Relaxed structures: FeBr2

The amount of Ag in FeBr2 was varied, by putting it in place of one Fe atom in cells of 27 and 12 atoms. In each cell the atoms and the lattice relaxed.

Ag substituting for Fe in FeBr2 (P-3m1), 11.1% Ag, spin-polarized, relaxed in rev-vdW-DF2 (VASP):
{"group": "R-3m", "cell": {"a": 11.152, "c": 18.665}, "sites": [["Ag", "3a", 0, 0, 0], ["Br", "18h", 0.0951, 0.5475, 0.5837], ["Br", "18h", 0.111, 0.5555, 0.2522], ["Br", "18h", 0.1111, 0.2221, 0.255], ["Fe", "6c", 0, 0, 0.3344], ["Fe", "18f", 0, 0.33, 0]]}

Ag substituting for Fe in FeBr2 (P-3m1), 25% Ag, spin-polarized, relaxed in rev-vdW-DF2 (VASP):
{"group": "C2/m", "cell": {"a": 12.274, "b": 7.552, "c": 8.968, "beta": 133.15}, "sites": [["Ag", "2a", 0, 0, 0], ["Br", "4i", 0.0434, 0.5, 0.3326], ["Br", "4i", 0.0564, 0, 0.354], ["Br", "8j", 0.2109, 0.2659, 0.1768], ["Fe", "2b", 0, 0.5, 0], ["Fe", "4f", 0.25, 0.25, 0.5]]}
